Relaxed structures: Au

A uniaxial stress strained pure Au along [11-20]. Positive strain is tensile. The atoms and the rest of the lattice relaxed, so that the only stress is the imposed one.

Au (P63/mmc), relaxed in r2SCAN+D3(BJ) (our DFT code) (doubtful: the k-mesh, or the interpolation on it, may be too coarse):
{"group": "P6_3/mmc", "cell": {"a": 2.87, "c": 4.835}, "sites": [["Au", "2c", "1/3", "2/3", 0.25]]}

Au (P63/mmc), relaxed in HSE12s (our DFT code) (doubtful: the k-mesh, or the interpolation on it, may be too coarse):
{"group": "P6_3/mmc", "cell": {"a": 2.938, "c": 4.741}, "sites": [["Au", "2c", "1/3", "2/3", 0.25]]}

Au (P63/mmc), -1% uniaxial strain along [11-20], relaxed in r2SCAN (our DFT code) (doubtful: the k-mesh, or the interpolation on it, may be too coarse):
{"group": "Cmcm", "cell": {"a": 2.857, "b": 5.02, "c": 4.885}, "sites": [["Au", "4c", 0, 0.3348, 0.25]]}

Au (P63/mmc), -1% uniaxial strain along [11-20], relaxed in PBEsol (our DFT code) (doubtful: the k-mesh, or the interpolation on it, may be too coarse):
{"group": "Cmcm", "cell": {"a": 2.832, "b": 4.981, "c": 4.817}, "sites": [["Au", "4c", 0, 0.3362, 0.25]]}

Au (P63/mmc), -1% uniaxial strain along [11-20], relaxed in OFR2 (VASP) (doubtful: the k-mesh, or the interpolation on it, may be too coarse):
{"group": "Cmcm", "cell": {"a": 2.838, "b": 4.989, "c": 4.846}, "sites": [["Au", "4c", 0, 0.3353, 0.25]]}

Au (P63/mmc), -1% uniaxial strain along [11-20], relaxed in r2SCAN+D3(BJ) (our DFT code) (doubtful: the k-mesh, or the interpolation on it, may be too coarse):
{"group": "Cmcm", "cell": {"a": 2.841, "b": 4.994, "c": 4.846}, "sites": [["Au", "4c", 0, 0.3352, 0.25]]}

Au (P63/mmc), -1% uniaxial strain along [11-20], relaxed in HSE12s (our DFT code) (doubtful: the k-mesh, or the interpolation on it, may be too coarse):
{"group": "Cmcm", "cell": {"a": 2.908, "b": 5.133, "c": 4.751}, "sites": [["Au", "4c", 0, 0.3357, 0.25]]}

Au (P63/mmc), -1% uniaxial strain along [11-20], relaxed in HSE06 (our DFT code) (doubtful: the k-mesh, or the interpolation on it, may be too coarse):
{"group": "Cmcm", "cell": {"a": 2.903, "b": 5.133, "c": 4.752}, "sites": [["Au", "4c", 0, 0.3356, 0.25]]}

Au (P63/mmc), -1% uniaxial strain along [11-20], relaxed in LDA (SIESTA) (doubtful: the k-mesh, or the interpolation on it, may be too coarse):
{"group": "Cmcm", "cell": {"a": 2.825, "b": 4.974, "c": 4.787}, "sites": [["Au", "4c", 0, 0.338, 0.25]]}

Au (P63/mmc), -0.5% uniaxial strain along [11-20], relaxed in r2SCAN (our DFT code) (doubtful: the k-mesh, or the interpolation on it, may be too coarse):
{"group": "Cmcm", "cell": {"a": 2.871, "b": 5.009, "c": 4.879}, "sites": [["Au", "4c", 0, 0.334, 0.25]]}

Au (P63/mmc), -0.5% uniaxial strain along [11-20], relaxed in PBEsol (our DFT code) (doubtful: the k-mesh, or the interpolation on it, may be too coarse):
{"group": "Cmcm", "cell": {"a": 2.847, "b": 4.968, "c": 4.812}, "sites": [["Au", "4c", 0, 0.3348, 0.25]]}

Au (P63/mmc), -0.5% uniaxial strain along [11-20], relaxed in OFR2 (VASP) (doubtful: the k-mesh, or the interpolation on it, may be too coarse):
{"group": "Cmcm", "cell": {"a": 2.852, "b": 4.977, "c": 4.84}, "sites": [["Au", "4c", 0, 0.3343, 0.25]]}

Au (P63/mmc), -0.5% uniaxial strain along [11-20], relaxed in r2SCAN+D3(BJ) (our DFT code) (doubtful: the k-mesh, or the interpolation on it, may be too coarse):
{"group": "Cmcm", "cell": {"a": 2.856, "b": 4.983, "c": 4.841}, "sites": [["Au", "4c", 0, 0.3343, 0.25]]}

Au (P63/mmc), -0.5% uniaxial strain along [11-20], relaxed in HSE12s (our DFT code) (doubtful: the k-mesh, or the interpolation on it, may be too coarse):
{"group": "Cmcm", "cell": {"a": 2.923, "b": 5.116, "c": 4.743}, "sites": [["Au", "4c", 0, 0.3347, 0.25]]}

Au (P63/mmc), -0.5% uniaxial strain along [11-20], relaxed in HSE06 (our DFT code) (doubtful: the k-mesh, or the interpolation on it, may be too coarse):
{"group": "Cmcm", "cell": {"a": 2.917, "b": 5.114, "c": 4.744}, "sites": [["Au", "4c", 0, 0.3349, 0.25]]}

Au (P63/mmc), -0.5% uniaxial strain along [11-20], relaxed in LDA (SIESTA) (doubtful: the k-mesh, or the interpolation on it, may be too coarse):
{"group": "Cmcm", "cell": {"a": 2.839, "b": 4.959, "c": 4.783}, "sites": [["Au", "4c", 0, 0.3361, 0.25]]}

Au (P63/mmc), +0.5% uniaxial strain along [11-20], relaxed in r2SCAN (our DFT code) (doubtful: the k-mesh, or the interpolation on it, may be too coarse):
{"group": "Cmcm", "cell": {"a": 2.9, "b": 4.987, "c": 4.866}, "sites": [["Au", "4c", 0, 0.3324, 0.75]]}

Au (P63/mmc), +0.5% uniaxial strain along [11-20], relaxed in PBEsol (our DFT code) (doubtful: the k-mesh, or the interpolation on it, may be too coarse):
{"group": "Cmcm", "cell": {"a": 2.875, "b": 4.943, "c": 4.801}, "sites": [["Au", "4c", 0, 0.332, 0.75]]}

Au (P63/mmc), +0.5% uniaxial strain along [11-20], relaxed in OFR2 (VASP) (doubtful: the k-mesh, or the interpolation on it, may be too coarse):
{"group": "Cmcm", "cell": {"a": 2.881, "b": 4.953, "c": 4.827}, "sites": [["Au", "4c", 0, 0.3323, 0.75]]}

Au (P63/mmc), +0.5% uniaxial strain along [11-20], relaxed in r2SCAN+D3(BJ) (our DFT code) (doubtful: the k-mesh, or the interpolation on it, may be too coarse):
{"group": "Cmcm", "cell": {"a": 2.884, "b": 4.96, "c": 4.829}, "sites": [["Au", "4c", 0, 0.3324, 0.75]]}

Au (P63/mmc), +0.5% uniaxial strain along [11-20], relaxed in HSE12s (our DFT code) (doubtful: the k-mesh, or the interpolation on it, may be too coarse):
{"group": "Cmcm", "cell": {"a": 2.952, "b": 5.049, "c": 4.751}, "sites": [["Au", "4c", 0, 0.3315, 0.75]]}

Au (P63/mmc), +0.5% uniaxial strain along [11-20], relaxed in HSE06 (our DFT code) (doubtful: the k-mesh, or the interpolation on it, may be too coarse):
{"group": "Cmcm", "cell": {"a": 2.947, "b": 4.991, "c": 4.796}, "sites": [["Au", "4c", 0, 0.331, 0.75]]}

Au (P63/mmc), +0.5% uniaxial strain along [11-20], relaxed in LDA (SIESTA) (doubtful: the k-mesh, or the interpolation on it, may be too coarse):
{"group": "Cmcm", "cell": {"a": 2.867, "b": 4.929, "c": 4.775}, "sites": [["Au", "4c", 0, 0.3312, 0.75]]}

Au (P63/mmc), +1% uniaxial strain along [11-20], relaxed in r2SCAN (our DFT code) (doubtful: the k-mesh, or the interpolation on it, may be too coarse):
{"group": "Cmcm", "cell": {"a": 2.914, "b": 4.976, "c": 4.858}, "sites": [["Au", "4c", 0, 0.3318, 0.75]]}

Au (P63/mmc), +1% uniaxial strain along [11-20], relaxed in PBEsol (our DFT code) (doubtful: the k-mesh, or the interpolation on it, may be too coarse):
{"group": "Cmcm", "cell": {"a": 2.89, "b": 4.931, "c": 4.794}, "sites": [["Au", "4c", 0, 0.3306, 0.75]]}

Au (P63/mmc), +1% uniaxial strain along [11-20], relaxed in LDA (VASP) (doubtful: the k-mesh, or the interpolation on it, may be too coarse):
{"group": "Cmcm", "cell": {"a": 2.87, "b": 4.896, "c": 4.759}, "sites": [["Au", "4c", 0, 0.3299, 0.75]]}

Au (P63/mmc), +1% uniaxial strain along [11-20], relaxed in OFR2 (VASP) (doubtful: the k-mesh, or the interpolation on it, may be too coarse):
{"group": "Cmcm", "cell": {"a": 2.895, "b": 4.942, "c": 4.82}, "sites": [["Au", "4c", 0, 0.3313, 0.75]]}

Au (P63/mmc), +1% uniaxial strain along [11-20], relaxed in r2SCAN+D3(BJ) (our DFT code) (doubtful: the k-mesh, or the interpolation on it, may be too coarse):
{"group": "Cmcm", "cell": {"a": 2.899, "b": 4.949, "c": 4.822}, "sites": [["Au", "4c", 0, 0.3314, 0.75]]}

Au (P63/mmc), +1% uniaxial strain along [11-20], relaxed in HSE12s (our DFT code) (doubtful: the k-mesh, or the interpolation on it, may be too coarse):
{"group": "Cmcm", "cell": {"a": 2.967, "b": 5.003, "c": 4.772}, "sites": [["Au", "4c", 0, 0.3297, 0.75]]}

Au (P63/mmc), +1% uniaxial strain along [11-20], relaxed in HSE06 (our DFT code) (doubtful: the k-mesh, or the interpolation on it, may be too coarse):
{"group": "Cmcm", "cell": {"a": 2.961, "b": 4.975, "c": 4.793}, "sites": [["Au", "4c", 0, 0.3299, 0.75]]}

Au (P63/mmc), +1% uniaxial strain along [11-20], other dimensions held, relaxed in r2SCAN (our DFT code) (doubtful: the k-mesh, or the interpolation on it, may be too coarse):
{"group": "Cmcm", "cell": {"a": 2.914, "b": 4.998, "c": 4.872}, "sites": [["Au", "4c", 0, 0.3321, 0.75]]}

Au (P63/mmc), +1% uniaxial strain along [11-20], other dimensions held, relaxed in PBEsol (our DFT code) (doubtful: the k-mesh, or the interpolation on it, may be too coarse):
{"group": "Cmcm", "cell": {"a": 2.89, "b": 4.955, "c": 4.807}, "sites": [["Au", "4c", 0, 0.3316, 0.75]]}

Au (P63/mmc), +1% uniaxial strain along [11-20], other dimensions held, relaxed in OFR2 (VASP) (doubtful: the k-mesh, or the interpolation on it, may be too coarse):
{"group": "Cmcm", "cell": {"a": 2.895, "b": 4.965, "c": 4.834}, "sites": [["Au", "4c", 0, 0.332, 0.75]]}

Au (P63/mmc), +1% uniaxial strain along [11-20], other dimensions held, relaxed in r2SCAN+D3(BJ) (our DFT code) (doubtful: the k-mesh, or the interpolation on it, may be too coarse):
{"group": "Cmcm", "cell": {"a": 2.899, "b": 4.971, "c": 4.835}, "sites": [["Au", "4c", 0, 0.3321, 0.75]]}

Au (P63/mmc), +1% uniaxial strain along [11-20], other dimensions held, relaxed in HSE12s (our DFT code) (doubtful: the k-mesh, or the interpolation on it, may be too coarse):
{"group": "Cmcm", "cell": {"a": 2.967, "b": 5.088, "c": 4.741}, "sites": [["Au", "4c", 0, 0.3318, 0.75]]}

Au (P63/mmc), +1% uniaxial strain along [11-20], other dimensions held, relaxed in HSE06 (our DFT code) (doubtful: the k-mesh, or the interpolation on it, may be too coarse):
{"group": "Cmcm", "cell": {"a": 2.961, "b": 5.078, "c": 4.747}, "sites": [["Au", "4c", 0, 0.332, 0.75]]}

Au (P63/mmc), +1% uniaxial strain along [11-20], other dimensions held, relaxed in LDA (SIESTA) (doubtful: the k-mesh, or the interpolation on it, may be too coarse):
{"group": "Cmcm", "cell": {"a": 2.882, "b": 4.942, "c": 4.78}, "sites": [["Au", "4c", 0, 0.3306, 0.75]]}
